Crystal record: WMoCGe (P3m1)

This crystal was built from WMoCSi (P3m1; itself made from MoC by substitution) by replacing Si by Ge.

How was it computed?
The DFT code relaxed the cell in PBEsol, with the DFT code's soft PAW datasets, plane waves to 420 eV, Gaussian smearing of 0.1 eV. A copy was also relaxed with the machine-learned potential MACE-MPA-0.

Computing times, on virtual CPUs of a shared Intel Xeon (Granite Rapids) server
Method | k-points | One run
PBEsol | 16×16×6 | 52 s on 1 CPU
r2SCAN | 16×16×6 | 71 s on 1 CPU
MACE-MPA-0 | n/a | under 1 s on 1 CPU
One run is the wall time to compute the 4-atom cell from scratch, at fixed geometry with those k-points, plus any analysis of its bands, orbitals and charges, which differs between methods.

The formation energy's elemental references include diamond-cubic C. The plasma energy is the unscreened one, from the bands' slopes on the Fermi surface, which was sampled on a fine grid of its own, and not on the k-mesh. It is not the plasmon's energy, which is shifted by transitions between bands. Among metals that have been measured, Drude fits to optical data mostly come within 10% of such values for simple and noble metals. They are up to about 40% lower for transition metals and their compounds, and lower still for strongly correlated ones. The mean over directions is a root mean square. Spin-orbit coupling can matter with W: in tests on metals with 5d elements, it lowered the plasma energy by 5% typically and 17% at most. The resistivity is only the part that phonons cause in a perfect, ordered crystal, by the Boltzmann equation with harmonic phonons and no thermal expansion. In tests, half of 39 compounds measured 1.2 to 2 times PBEsol's, in part from their defects. A third measured more, carbides often several times as much, and a few somewhat less. Spin-orbit coupling is left out, and can matter with W: in tests with Ta, W, Re, Ir and Pt, leaving it out put the resistivity 4 to 36% low. The mean over directions is the inverse of the mean conductivity, and is near a polycrystal's value.

Where are the atoms?
The crystal is trigonal, P3m1 (No. 156), with a = 2.986 Å, c = 6.608 Å. Its sites are C 1b (1/3, 2/3, 0.250); Ge 1b (1/3, 2/3, 0.747); Mo 1a (0, 0, 0.459); W 1a (0, 0, 0.044).

What does the calculation predict?
Method | Formation energy (eV/atom) | Volume per atom (Å³) | Resistivity from phonons at 300 K (mean over directions), in μΩ cm | Drude plasma energy (mean over directions), in eV
PBEsol | −0.002 | 12.75 | 21.3 | 4.10
MACE-MPA-0 | 0.060 | 12.79 | n/a | n/a

It has no band gap in PBEsol, and the states at the Fermi level are mainly Mo d and W d.

What is known of its stability?
At 0 K, PBEsol finds no imaginary vibration in a supercell of 72 atoms.